Relaxed structures: MnGaGe

In MnGaGe, one Ga atom in 8 was replaced by Ni, Cu or As. All runs used one cell of 24 atoms, in which the atoms and the lattice relaxed.

Ni substituting for Ga in MnGaGe (P4/nmm), 1 in 8, spin-polarized, relaxed in PBEsol:
{"group": "I4mm", "cell": {"a": 7.658, "c": 11.629}, "sites": [["Ga", "2a", 0, 0, 0.6496], ["Ga", "4b", 0, 0.5, 0.1462], ["Ga", "8c", 0.2484, 0.2484, 0.353], ["Ge", "2a", 0, 0, 0.3527], ["Ge", "2a", 0, 0, 0.862], ["Ge", "4b", 0, 0.5, 0.3607], ["Ge", "8c", 0.2344, 0.2344, 0.1412], ["Mn", "8d", 0, 0.247, 0.5026], ["Mn", "8d", 0, 0.2508, 0.9972], ["Ni", "2a", 0, 0, 0.1461]]}

Cu substituting for Ga in MnGaGe (P4/nmm), 1 in 8, spin-polarized, relaxed in PBEsol:
{"group": "I4mm", "cell": {"a": 7.68, "c": 11.637}, "sites": [["Cu", "2a", 0, 0, 0.1495], ["Ga", "2a", 0, 0, 0.6492], ["Ga", "4b", 0, 0.5, 0.1468], ["Ga", "8c", 0.2484, 0.2484, 0.3523], ["Ge", "2a", 0, 0, 0.357], ["Ge", "2a", 0, 0, 0.8619], ["Ge", "4b", 0, 0.5, 0.3607], ["Ge", "8c", 0.2402, 0.2402, 0.1397], ["Mn", "8d", 0, 0.2484, 0.502], ["Mn", "8d", 0, 0.2509, 0.9978]]}

As substituting for Ga in MnGaGe (P4/nmm), 1 in 8, spin-polarized, relaxed in PBEsol:
{"group": "I4mm", "cell": {"a": 7.857, "c": 11.237}, "sites": [["As", "2a", 0, 0, 0.1304], ["Ga", "2a", 0, 0, 0.646], ["Ga", "4b", 0, 0.5, 0.1451], ["Ga", "8c", 0.2468, 0.2468, 0.8557], ["Ge", "2a", 0, 0, 0.3606], ["Ge", "2a", 0, 0, 0.8659], ["Ge", "4b", 0, 0.5, 0.3655], ["Ge", "8c", 0.2434, 0.2434, 0.636], ["Mn", "8d", 0, 0.2473, 0.4971], ["Mn", "8d", 0, 0.2488, 0.0052]]}
